Relaxed structures: U2Pt2Sn

In U2Pt2Sn, every Pt atom was replaced by Fe, Pd or Ir. Each began in the structure of U2Pt2Sn, and the atoms and the lattice relaxed within its symmetry.

U2Fe2Sn (P4/mbm), relaxed in PBEsol:
{"group": "P4/mbm", "cell": {"a": 7.173, "c": 3.314}, "sites": [["Fe", "4g", 0.1354, 0.3646, 0], ["Sn", "2a", 0, 0, 0], ["U", "4h", 0.1642, 0.6642, 0.5]]}

U2Pd2Sn (P4/mbm), spin-polarized, unstable to distortion according to a learned potential, relaxed in PBEsol:
{"group": "P4/mbm", "cell": {"a": 7.43, "c": 3.815}, "sites": [["Pd", "4g", 0.1319, 0.3681, 0], ["Sn", "2a", 0, 0, 0], ["U", "4h", 0.1704, 0.6704, 0.5]]}
